Relaxed structures: Pt5Cu2Al7

Biaxial strain was applied to Pt5Cu2Al7 in the (001) plane. Positive strain is tensile. The atoms and the rest of the lattice relaxed, so that the only stress is the imposed one.

Pt5Cu2Al7 (Cmmm), relaxed in r2SCAN (VASP):
{"group": "Cmmm", "cell": {"a": 4.112, "b": 28.798, "c": 3.307}, "sites": [["Al", "2c", 0, 0.5, 0.5], ["Al", "4j", 0, 0.0732, 0.5], ["Al", "4j", 0, 0.2134, 0.5], ["Al", "4j", 0, 0.3569, 0.5], ["Cu", "4i", 0, 0.1436, 0], ["Pt", "2a", 0, 0, 0], ["Pt", "4i", 0, 0.2864, 0], ["Pt", "4i", 0, 0.4276, 0]]}

Pt5Cu2Al7 (Cmmm), relaxed in SOGGA (VASP):
{"group": "Cmmm", "cell": {"a": 4.095, "b": 28.661, "c": 3.297}, "sites": [["Al", "2c", 0, 0.5, 0.5], ["Al", "4j", 0, 0.0732, 0.5], ["Al", "4j", 0, 0.2132, 0.5], ["Al", "4j", 0, 0.3569, 0.5], ["Cu", "4i", 0, 0.1434, 0], ["Pt", "2a", 0, 0, 0], ["Pt", "4i", 0, 0.2862, 0], ["Pt", "4i", 0, 0.428, 0]]}

Pt5Cu2Al7 (Cmmm), -0.8% biaxial strain in the (001) plane, relaxed in r2SCAN (VASP):
{"group": "Cmmm", "cell": {"a": 4.078, "b": 28.564, "c": 3.341}, "sites": [["Al", "2c", 0, 0.5, 0.5], ["Al", "4j", 0, 0.0733, 0.5], ["Al", "4j", 0, 0.2133, 0.5], ["Al", "4j", 0, 0.3569, 0.5], ["Cu", "4i", 0, 0.1435, 0], ["Pt", "2a", 0, 0, 0], ["Pt", "4i", 0, 0.2865, 0], ["Pt", "4i", 0, 0.4275, 0]]}

Pt5Cu2Al7 (Cmmm), -0.8% biaxial strain in the (001) plane, relaxed in PBEsol (VASP):
{"group": "Cmmm", "cell": {"a": 4.074, "b": 28.518, "c": 3.337}, "sites": [["Al", "2c", 0, 0.5, 0.5], ["Al", "4j", 0, 0.0733, 0.5], ["Al", "4j", 0, 0.2133, 0.5], ["Al", "4j", 0, 0.3569, 0.5], ["Cu", "4i", 0, 0.1434, 0], ["Pt", "2a", 0, 0, 0], ["Pt", "4i", 0, 0.2864, 0], ["Pt", "4i", 0, 0.4277, 0]]}

Pt5Cu2Al7 (Cmmm), -0.8% biaxial strain in the (001) plane, relaxed in SOGGA (VASP):
{"group": "Cmmm", "cell": {"a": 4.063, "b": 28.431, "c": 3.332}, "sites": [["Al", "2c", 0, 0.5, 0.5], ["Al", "4j", 0, 0.0733, 0.5], ["Al", "4j", 0, 0.2132, 0.5], ["Al", "4j", 0, 0.3569, 0.5], ["Cu", "4i", 0, 0.1434, 0], ["Pt", "2a", 0, 0, 0], ["Pt", "4i", 0, 0.2862, 0], ["Pt", "4i", 0, 0.4279, 0]]}

Pt5Cu2Al7 (Cmmm), -1.6% biaxial strain in the (001) plane, relaxed in r2SCAN (VASP):
{"group": "Cmmm", "cell": {"a": 4.046, "b": 28.334, "c": 3.38}, "sites": [["Al", "2c", 0, 0.5, 0.5], ["Al", "4j", 0, 0.0733, 0.5], ["Al", "4j", 0, 0.2133, 0.5], ["Al", "4j", 0, 0.3569, 0.5], ["Cu", "4i", 0, 0.1434, 0], ["Pt", "2a", 0, 0, 0], ["Pt", "4i", 0, 0.2866, 0], ["Pt", "4i", 0, 0.4274, 0]]}

Pt5Cu2Al7 (Cmmm), -1.6% biaxial strain in the (001) plane, relaxed in PBEsol (VASP):
{"group": "Cmmm", "cell": {"a": 4.041, "b": 28.288, "c": 3.377}, "sites": [["Al", "2c", 0, 0.5, 0.5], ["Al", "4j", 0, 0.0733, 0.5], ["Al", "4j", 0, 0.2133, 0.5], ["Al", "4j", 0, 0.3569, 0.5], ["Cu", "4i", 0, 0.1434, 0], ["Pt", "2a", 0, 0, 0], ["Pt", "4i", 0, 0.2865, 0], ["Pt", "4i", 0, 0.4276, 0]]}

Pt5Cu2Al7 (Cmmm), -1.6% biaxial strain in the (001) plane, relaxed in SOGGA (VASP):
{"group": "Cmmm", "cell": {"a": 4.03, "b": 28.201, "c": 3.372}, "sites": [["Al", "2c", 0, 0.5, 0.5], ["Al", "4j", 0, 0.0733, 0.5], ["Al", "4j", 0, 0.2133, 0.5], ["Al", "4j", 0, 0.3569, 0.5], ["Cu", "4i", 0, 0.1434, 0], ["Pt", "2a", 0, 0, 0], ["Pt", "4i", 0, 0.2863, 0], ["Pt", "4i", 0, 0.4278, 0]]}

Pt5Cu2Al7 (Cmmm), -2.4% biaxial strain in the (001) plane, relaxed in r2SCAN (VASP):
{"group": "Cmmm", "cell": {"a": 4.013, "b": 28.104, "c": 3.426}, "sites": [["Al", "2c", 0, 0.5, 0.5], ["Al", "4j", 0, 0.0733, 0.5], ["Al", "4j", 0, 0.2134, 0.5], ["Al", "4j", 0, 0.3568, 0.5], ["Cu", "4i", 0, 0.1434, 0], ["Pt", "2a", 0, 0, 0], ["Pt", "4i", 0, 0.2868, 0], ["Pt", "4i", 0, 0.4274, 0]]}

Pt5Cu2Al7 (Cmmm), -2.4% biaxial strain in the (001) plane, relaxed in PBEsol (VASP):
{"group": "Cmmm", "cell": {"a": 4.008, "b": 28.058, "c": 3.422}, "sites": [["Al", "2c", 0, 0.5, 0.5], ["Al", "4j", 0, 0.0733, 0.5], ["Al", "4j", 0, 0.2134, 0.5], ["Al", "4j", 0, 0.3568, 0.5], ["Cu", "4i", 0, 0.1434, 0], ["Pt", "2a", 0, 0, 0], ["Pt", "4i", 0, 0.2867, 0], ["Pt", "4i", 0, 0.4275, 0]]}

Pt5Cu2Al7 (Cmmm), -2.4% biaxial strain in the (001) plane, relaxed in SOGGA (VASP):
{"group": "Cmmm", "cell": {"a": 3.997, "b": 27.972, "c": 3.418}, "sites": [["Al", "2c", 0, 0.5, 0.5], ["Al", "4j", 0, 0.0733, 0.5], ["Al", "4j", 0, 0.2133, 0.5], ["Al", "4j", 0, 0.3568, 0.5], ["Cu", "4i", 0, 0.1434, 0], ["Pt", "2a", 0, 0, 0], ["Pt", "4i", 0, 0.2865, 0], ["Pt", "4i", 0, 0.4277, 0]]}

Pt5Cu2Al7 (Cmmm), -2.4% biaxial strain in the (001) plane, other dimensions held, relaxed in r2SCAN (VASP):
{"group": "Cmmm", "cell": {"a": 4.013, "b": 28.104, "c": 3.307}, "sites": [["Al", "2c", 0, 0.5, 0.5], ["Al", "4j", 0, 0.0737, 0.5], ["Al", "4j", 0, 0.213, 0.5], ["Al", "4j", 0, 0.3568, 0.5], ["Cu", "4i", 0, 0.1434, 0], ["Pt", "2a", 0, 0, 0], ["Pt", "4i", 0, 0.2864, 0], ["Pt", "4i", 0, 0.4275, 0]]}

Pt5Cu2Al7 (Cmmm), -2.4% biaxial strain in the (001) plane, other dimensions held, relaxed in PBEsol (VASP):
{"group": "Cmmm", "cell": {"a": 4.008, "b": 28.058, "c": 3.302}, "sites": [["Al", "2c", 0, 0.5, 0.5], ["Al", "4j", 0, 0.0737, 0.5], ["Al", "4j", 0, 0.2129, 0.5], ["Al", "4j", 0, 0.3568, 0.5], ["Cu", "4i", 0, 0.1434, 0], ["Pt", "2a", 0, 0, 0], ["Pt", "4i", 0, 0.2863, 0], ["Pt", "4i", 0, 0.4276, 0]]}

Pt5Cu2Al7 (Cmmm), -2.4% biaxial strain in the (001) plane, other dimensions held, relaxed in SOGGA (VASP):
{"group": "Cmmm", "cell": {"a": 3.997, "b": 27.972, "c": 3.297}, "sites": [["Al", "2c", 0, 0.5, 0.5], ["Al", "4j", 0, 0.0737, 0.5], ["Al", "4j", 0, 0.2129, 0.5], ["Al", "4j", 0, 0.3568, 0.5], ["Cu", "4i", 0, 0.1434, 0], ["Pt", "2a", 0, 0, 0], ["Pt", "4i", 0, 0.2862, 0], ["Pt", "4i", 0, 0.4278, 0]]}
